Relaxed structures: Li2IrReO6

Biaxial strain was applied to Li2IrReO6 in the (0001) plane. Positive strain is tensile. The atoms and the rest of the lattice relaxed, so that the only stress is the imposed one.

Li2IrReO6 (R3), -2% biaxial strain in the (0001) plane, relaxed in PBEsol (VASP):
{"group": "R3", "cell": {"a": 4.961, "c": 13.613}, "sites": [["Ir", "3a", 0, 0, 0.5013], ["Li", "3a", 0, 0, 0.2105], ["Li", "3a", 0, 0, 0.7077], ["O", "9b", 0.0103, 0.6388, 0.7511], ["O", "9b", 0.0335, 0.3354, 0.5901], ["Re", "3a", 0, 0, 0.0015]]}

Li2IrReO6 (R3), -1% biaxial strain in the (0001) plane, relaxed in PBEsol (VASP):
{"group": "R3", "cell": {"a": 5.012, "c": 13.467}, "sites": [["Ir", "3a", 0, 0, 0.5007], ["Li", "3a", 0, 0, 0.213], ["Li", "3a", 0, 0, 0.7109], ["O", "9b", 0.011, 0.637, 0.7506], ["O", "9b", 0.0362, 0.3366, 0.589], ["Re", "3a", 0, 0, 0.0008]]}

Li2IrReO6 (R3), +1% biaxial strain in the (0001) plane, relaxed in PBEsol (VASP):
{"group": "R3", "cell": {"a": 5.113, "c": 13.167}, "sites": [["Ir", "3a", 0, 0, 0.4994], ["Li", "3a", 0, 0, 0.2188], ["Li", "3a", 0, 0, 0.7189], ["O", "9b", 0.012, 0.6335, 0.7495], ["O", "9b", 0.0417, 0.3393, 0.5865], ["Re", "3a", 0, 0, 0.9992]]}

Li2IrReO6 (R3), +2% biaxial strain in the (0001) plane, relaxed in PBEsol (VASP):
{"group": "R3", "cell": {"a": 5.164, "c": 13.013}, "sites": [["Ir", "3a", 0, 0, 0.4986], ["Li", "3a", 0, 0, 0.222], ["Li", "3a", 0, 0, 0.7247], ["O", "9b", 0.0125, 0.6319, 0.7487], ["O", "9b", 0.0445, 0.3408, 0.5849], ["Re", "3a", 0, 0, 0.9981]]}

Li2IrReO6 (R3), +2% biaxial strain in the (0001) plane, other dimensions held, relaxed in PBEsol (VASP):
{"group": "R3", "cell": {"a": 5.164, "c": 13.316}, "sites": [["Ir", "3a", 0, 0, 0.499], ["Li", "3a", 0, 0, 0.2214], ["Li", "3a", 0, 0, 0.7211], ["O", "9b", 0.0117, 0.6279, 0.7485], ["O", "9b", 0.0477, 0.3397, 0.5861], ["Re", "3a", 0, 0, 0.9989]]}
